Relaxed structures: Ba2SrTi3O9

In Ba2SrTi3O9, every Ti atom was replaced by Zr or Sn. Each began in the structure of Ba2SrTi3O9, and the atoms and the lattice relaxed within its symmetry.

Ba2SrZr3O9 (P4/mmm), relaxed in PBE (VASP):
{"group": "P4/mmm", "cell": {"a": 4.216, "c": 12.647}, "sites": [["Ba", "2h", 0.5, 0.5, 0.3317], ["O", "1a", 0, 0, 0], ["O", "2e", 0, 0.5, 0.5], ["O", "2g", 0, 0, 0.3322], ["O", "4i", 0, 0.5, 0.1614], ["Sr", "1c", 0.5, 0.5, 0], ["Zr", "1b", 0, 0, 0.5], ["Zr", "2g", 0, 0, 0.1637]]}

Ba2SrZr3O9 (P4mm), held on the lattice of Ba2SrTi3O9, relaxed in PBE (VASP):
{"group": "P4mm", "cell": {"a": 3.975, "c": 12.437}, "sites": [["Ba", "1b", 0.5, 0.5, 0.5271], ["Ba", "1b", 0.5, 0.5, 0.8647], ["O", "1a", 0, 0, 0.192], ["O", "1a", 0, 0, 0.5234], ["O", "1a", 0, 0, 0.8592], ["O", "2c", 0, 0.5, 0.0237], ["O", "2c", 0, 0.5, 0.3446], ["O", "2c", 0, 0.5, 0.6845], ["Sr", "1b", 0.5, 0.5, 0.1981], ["Zr", "1a", 0, 0, 0.0327], ["Zr", "1a", 0, 0, 0.3603], ["Zr", "1a", 0, 0, 0.6968]]}
